Relaxed structures: Pt

In pure Pt, a fraction x of the Pt atoms was replaced by Au. Every composition used one cell of 8 atoms, and the atoms and the lattice relaxed.

PtAu (P4/mmm), relaxed in r2SCAN:
{"group": "P4/mmm", "cell": {"a": 2.827, "c": 4.087}, "sites": [["Au", "1a", 0, 0, 0], ["Pt", "1d", 0.5, 0.5, 0.5]]}
